Computed properties of BaSr3AsSe2I (Pm)

This crystal was derived from Ba4AsSe2Cl (P2/m) by replacing Cl by I, then replacing 75% of the Ba by Sr in an ordered pattern.

How was it computed?
HSE06: hybrid DFT (our DFT code), gave the structure
r2SCAN: meta-GGA DFT (our DFT code), relaxed for itself
PET-OMat-S+D3(BJ): machine-learned potential, relaxed for itself

Computing times, on virtual CPUs of a shared AMD EPYC server
Method | k-points | One run
HSE06 (our DFT code) | 3×5×3 | 96 s on 2 CPUs
r2SCAN (our DFT code) | 3×5×3 | 74 s on 1 CPU
MS2 (GPAW) | 3×5×3 | not given
B3LYP (our DFT code) | 2×4×2 | 1.7 min on 1 CPU
PET-OMat-S+D3(BJ) | n/a | under 1 s on 1 CPU
One run is the wall time to compute the 8-atom cell from scratch, at fixed geometry with those k-points, plus any analysis of its bands, orbitals and charges, which differs between methods. Semilocal runs correct the energies, forces and stresses of B3LYP (our DFT code) for a coarse k-mesh, and a single run's time leaves them out.

Spin-orbit coupling is left out of the properties listed below, though the crystal holds I. The formation energy's elemental references include the I2 molecule.

Where are the atoms?
The crystal is monoclinic (Pm). Its primitive cell in POSCAR format:
BaSr3AsSe2I
1.0
7.9874 0 0.0329
0 4.6029 0
-2.5613 0 7.4966
I As Se Sr Ba
1 1 2 3 1
Direct
0.4893 0.5 0.9871
0.0047 0 0.9981
0.0084 0.5 0.5073
0.4951 0 0.5059
0.2217 0 0.7308
0.2316 0.5 0.2503
0.7755 0.5 0.7545
0.7738 0 0.266

What does the calculation predict?
Band gap (eV): HSE06 gives 1.19, r2SCAN gives 0.82
Formation energy (eV/atom): HSE06 gives −1.898, r2SCAN gives −2.013, PET-OMat-S+D3(BJ) gives −1.784
Volume per atom (Å³): HSE06 gives 34.50, r2SCAN gives 34.55, PET-OMat-S+D3(BJ) gives 33.61
Bulk modulus (GPa): PET-OMat-S+D3(BJ) gives 37
Harmonic-mean electron mass (m_e): r2SCAN gives 0.414

In HSE06 the gap is direct. The hybrid B3LYP in our DFT code disagrees on the band gap, giving 1.74 eV. PBEsol in our DFT code disagrees on the band gap, giving 0.38 eV.

What is known of its stability?
At 0 K, HSE06 finds no imaginary vibration at the zone centre. Its HSE06 energy of mixing from Ba4AsSe2I and Sr4AsSe2I in the P2/m structure is +7 meV/atom.